Relaxed structures: Ru9Rh

Biaxial strain was applied to Ru9Rh in the (0001) plane. Positive strain is tensile. The atoms and the rest of the lattice relaxed, so that the only stress is the imposed one.

Ru9Rh (P-6m2), -2.4% biaxial strain in the (0001) plane, relaxed in r2SCAN (VASP):
{"group": "P-6m2", "cell": {"a": 2.642, "c": 21.677}, "sites": [["Rh", "1b", 0, 0, 0.5], ["Ru", "1c", "1/3", "2/3", 0], ["Ru", "2g", 0, 0, 0.0996], ["Ru", "2g", 0, 0, 0.2996], ["Ru", "2h", "1/3", "2/3", 0.1999], ["Ru", "2h", "1/3", "2/3", 0.3979]]}

Ru9Rh (P-6m2), -2.4% biaxial strain in the (0001) plane, relaxed in PBEsol (Quantum ESPRESSO):
{"group": "P-6m2", "cell": {"a": 2.625, "c": 21.554}, "sites": [["Rh", "1b", 0, 0, 0.5], ["Ru", "1c", "1/3", "2/3", 0], ["Ru", "2g", 0, 0, 0.0996], ["Ru", "2g", 0, 0, 0.2996], ["Ru", "2h", "1/3", "2/3", 0.1998], ["Ru", "2h", "1/3", "2/3", 0.3979]]}

Ru9Rh (P-6m2), -1.2% biaxial strain in the (0001) plane, relaxed in r2SCAN (VASP):
{"group": "P-6m2", "cell": {"a": 2.674, "c": 21.535}, "sites": [["Rh", "1b", 0, 0, 0.5], ["Ru", "1c", "1/3", "2/3", 0], ["Ru", "2g", 0, 0, 0.0996], ["Ru", "2g", 0, 0, 0.2997], ["Ru", "2h", "1/3", "2/3", 0.1999], ["Ru", "2h", "1/3", "2/3", 0.3979]]}

Ru9Rh (P-6m2), -1.2% biaxial strain in the (0001) plane, relaxed in PBEsol (Quantum ESPRESSO):
{"group": "P-6m2", "cell": {"a": 2.657, "c": 21.415}, "sites": [["Rh", "1b", 0, 0, 0.5], ["Ru", "1c", "1/3", "2/3", 0], ["Ru", "2g", 0, 0, 0.0996], ["Ru", "2g", 0, 0, 0.2997], ["Ru", "2h", "1/3", "2/3", 0.1999], ["Ru", "2h", "1/3", "2/3", 0.398]]}

Ru9Rh (P-6m2), +1.2% biaxial strain in the (0001) plane, relaxed in r2SCAN (VASP):
{"group": "P-6m2", "cell": {"a": 2.739, "c": 21.243}, "sites": [["Rh", "1b", 0, 0, 0.5], ["Ru", "1c", "1/3", "2/3", 0], ["Ru", "2g", 0, 0, 0.0995], ["Ru", "2g", 0, 0, 0.2998], ["Ru", "2h", "1/3", "2/3", 0.2], ["Ru", "2h", "1/3", "2/3", 0.398]]}

Ru9Rh (P-6m2), +1.2% biaxial strain in the (0001) plane, relaxed in PBEsol (Quantum ESPRESSO):
{"group": "P-6m2", "cell": {"a": 2.722, "c": 21.133}, "sites": [["Rh", "1b", 0, 0, 0.5], ["Ru", "1c", "1/3", "2/3", 0], ["Ru", "2g", 0, 0, 0.0996], ["Ru", "2g", 0, 0, 0.2998], ["Ru", "2h", "1/3", "2/3", 0.2], ["Ru", "2h", "1/3", "2/3", 0.3981]]}

Ru9Rh (P-6m2), +2.4% biaxial strain in the (0001) plane, relaxed in r2SCAN (VASP):
{"group": "P-6m2", "cell": {"a": 2.772, "c": 21.101}, "sites": [["Rh", "1b", 0, 0, 0.5], ["Ru", "1c", "1/3", "2/3", 0], ["Ru", "2g", 0, 0, 0.0996], ["Ru", "2g", 0, 0, 0.2999], ["Ru", "2h", "1/3", "2/3", 0.2], ["Ru", "2h", "1/3", "2/3", 0.3981]]}

Ru9Rh (P-6m2), +2.4% biaxial strain in the (0001) plane, relaxed in PBEsol (Quantum ESPRESSO):
{"group": "P-6m2", "cell": {"a": 2.754, "c": 20.995}, "sites": [["Rh", "1b", 0, 0, 0.5], ["Ru", "1c", "1/3", "2/3", 0], ["Ru", "2g", 0, 0, 0.0996], ["Ru", "2g", 0, 0, 0.2998], ["Ru", "2h", "1/3", "2/3", 0.2], ["Ru", "2h", "1/3", "2/3", 0.3981]]}

Ru9Rh (P-6m2), +2.4% biaxial strain in the (0001) plane, other dimensions held, relaxed in r2SCAN (VASP):
{"group": "P-6m2", "cell": {"a": 2.772, "c": 21.389}, "sites": [["Rh", "1b", 0, 0, 0.5], ["Ru", "1c", "1/3", "2/3", 0], ["Ru", "2g", 0, 0, 0.0995], ["Ru", "2g", 0, 0, 0.2997], ["Ru", "2h", "1/3", "2/3", 0.2], ["Ru", "2h", "1/3", "2/3", 0.3977]]}

Ru9Rh (P-6m2), +2.4% biaxial strain in the (0001) plane, other dimensions held, relaxed in PBEsol (Quantum ESPRESSO):
{"group": "P-6m2", "cell": {"a": 2.754, "c": 21.275}, "sites": [["Rh", "1b", 0, 0, 0.5], ["Ru", "1c", "1/3", "2/3", 0], ["Ru", "2g", 0, 0, 0.0995], ["Ru", "2g", 0, 0, 0.2997], ["Ru", "2h", "1/3", "2/3", 0.2], ["Ru", "2h", "1/3", "2/3", 0.3978]]}
